Relaxed structures: HfSc3N4

In HfSc3N4, every Hf atom was replaced by Ti, Zr or Nb. Each began in the structure of HfSc3N4, and the atoms and the lattice relaxed within its symmetry.

Sc3NbN4 (Pm-3m), held on the lattice of HfSc3N4, relaxed in PBEsol:
{"group": "Pm-3m", "cell": {"a": 4.467}, "sites": [["N", "1a", 0, 0, 0], ["N", "3c", 0, 0.5, 0.5], ["Nb", "1b", 0.5, 0.5, 0.5], ["Sc", "3d", 0, 0, 0.5]]}
